Computed properties of InGa3Sb4Se4 (Cm)

This crystal was modelled from InSbSe (Pm) by replacing 75% of the In by Ga in an ordered pattern.

We optimised the atoms and lattice with plane-wave r2SCAN+D3(BJ) in our DFT code, keeping the symmetry. For comparison we relaxed it with the hybrid HSE06+D3(BJ) (our DFT code) and rVV10 (our DFT code).

Computing times, on virtual CPUs of a shared AMD EPYC server
Method | k-points | One run
r2SCAN+D3(BJ) (our DFT code) | 4×4×4 | 3.1 min on 1 CPU
rVV10 (our DFT code) | 4×4×4 | 2.1 min on 1 CPU
DSH (VASP) | 2×2×2 | not given
HSE06+D3(BJ) (our DFT code) | 2×2×2 | 73 s on 1 CPU
One run is the wall time to compute the 12-atom cell from scratch, at fixed geometry with those k-points, plus any analysis of its bands, orbitals and charges, which differs between methods. One run of DSH (VASP) leaves out the run for its permittivity. Semilocal runs correct the energies, forces and stresses of HSE06+D3(BJ) (our DFT code) for a coarse k-mesh, and a single run's time leaves them out.

Spin-orbit coupling is left out of the properties listed below, though the crystal holds Sb. HSE06+D3(BJ) (our DFT code): In tests on layered crystals, this functional made a layer's own lattice about 1% too small, and put the layers about 3% too close. The HSE06+D3(BJ) k-mesh is coarse, which can put its gap about 0.05 eV off.

The crystal is monoclinic (Cm). Its primitive cell in POSCAR format:
InGa3Sb4Se4
1.0
-6.4187 3.9473 -0.0122
-6.4187 -3.9473 -0.0122
4.3459 0 7.1903
Se Ga In Sb
4 3 1 4
Direct
0.8775 0.8587 0.1291
0.3587 0.3775 0.1291
0.8814 0.3814 0.1753
0.3832 0.8832 0.1821
0.0089 0.0001 0.0074
0.5001 0.5089 0.0074
0.9766 0.4766 0.9847
0.4733 0.9733 0.9613
0.9014 0.9124 0.6405
0.4124 0.4014 0.6405
0.2906 0.7906 0.588
0.8126 0.3126 0.6248

Band gap (eV): r2SCAN+D3(BJ) gives 1.13, HSE06+D3(BJ) gives 1.34, rVV10 gives 0.54
Formation energy (eV/atom): r2SCAN+D3(BJ) gives −0.415, HSE06+D3(BJ) gives −0.369, rVV10 gives −0.315
Volume per atom (Å³): r2SCAN+D3(BJ) gives 30.33, HSE06+D3(BJ) gives 28.53, rVV10 gives 31.35
Bulk modulus (GPa): HSE06+D3(BJ) gives 28, rVV10 gives 24

In r2SCAN+D3(BJ) the gap is indirect; the valence edge is mainly Sb p and Se p. The hybrid DSH in the program VASP disagrees on the band gap, giving 1.75 eV.

At 0 K, r2SCAN+D3(BJ) finds no imaginary vibration at the zone centre. Its r2SCAN+D3(BJ) energy of mixing from InSbSe and GaSbSe in the Pm structure is +6 meV/atom.